Relaxed structures: NbP

In NbP, every P atom was replaced by N or As. Each began in the structure of NbP, and the atoms and the lattice relaxed within its symmetry.

NbP (I41md), relaxed in PBE (VASP):
{"group": "I4_1md", "cell": {"a": 3.353, "c": 11.475}, "sites": [["Nb", "4a", 0, 0, 0.5], ["P", "4a", 0, 0, 0.9174]]}

NbN (I41md), relaxed in PBE (VASP):
{"group": "I4_1md", "cell": {"a": 2.928, "c": 10.384}, "sites": [["N", "4a", 0, 0, 0.9178], ["Nb", "4a", 0, 0, 0.4995]]}

NbAs (I41md), relaxed in PBE (VASP):
{"group": "I4_1md", "cell": {"a": 3.483, "c": 11.782}, "sites": [["As", "4a", 0, 0, 0.9178], ["Nb", "4a", 0, 0, 0.4996]]}

NbAs (I41md), held on the lattice of NbP, relaxed in PBE (VASP):
{"group": "I4_1md", "cell": {"a": 3.353, "c": 11.475}, "sites": [["As", "4a", 0, 0, 0.9176], ["Nb", "4a", 0, 0, 0.4997]]}
